Trigonal BaIrAlO6 from first principles

This crystal was built from BaIrAlO6 (P312) by rearranging the Al and Ir atoms into a pattern of space group P-31m.

How was it computed?
r2SCAN: meta-GGA DFT (VASP), gave the structure
PBEsol: plane-wave DFT (VASP), relaxed for itself

Computing times, on virtual CPUs of a shared Intel Xeon server
Method | k-points | One run
r2SCAN (VASP) | 7×7×3 | not given
r2SCAN (GPAW) | 7×7×3 | 74 min on 8 CPUs
PBEsol (VASP) | 7×7×3 | not given
LAK (VASP) | 7×7×3 | not given
One run is the wall time to compute the 18-atom cell from scratch, at fixed geometry with those k-points, plus any analysis of its bands, orbitals and charges, which differs between methods.

A machine-learned potential finds that this structure, once disturbed, distorts and gains at least 11 meV per atom. r2SCAN often misses the gap of magnetic compounds like this one. The spins were started parallel, and another order may lie lower.

Where are the atoms?
data_BaIrAlO6
_symmetry_space_group_name_H-M 'P-31m'
_symmetry_Int_Tables_number 162
_cell_length_a 5.352
_cell_length_b 5.352
_cell_length_c 10.363
_cell_angle_alpha 90
_cell_angle_beta 90
_cell_angle_gamma 120
loop_
_atom_site_label
_atom_site_fract_x
_atom_site_fract_y
_atom_site_fract_z
O1 0 0.4278 0.0918
O2 0 0.3906 0.6015
Al1 0.3333 0.6667 0
Ir1 0.3333 0.6667 0.5
Ba1 0 0 0.2173

What is known of its stability?
At 0 K, the machine-learned potential SevenNet-l3i5 finds it unstable, with imaginary vibration in a supercell of 72 atoms (down to 47i cm⁻¹). In r2SCAN another ordering, of space group P-31c, lies 205 meV/atom lower.

What does the calculation predict?
Property | Method and value
Formation energy (eV/atom) | r2SCAN gives −1.740, PBEsol gives −1.655
Spin moment per atom (μB) | r2SCAN gives 0.03, PBEsol gives 0.02
Volume per atom (Å³) | r2SCAN gives 14.28, PBEsol gives 14.08

It has no band gap in r2SCAN, and the states at the Fermi level are mainly O p. In GPAW, r2SCAN converged to another spin state. The hybrid HSE06 in the program VASP has no result, as it failed a test of convergence.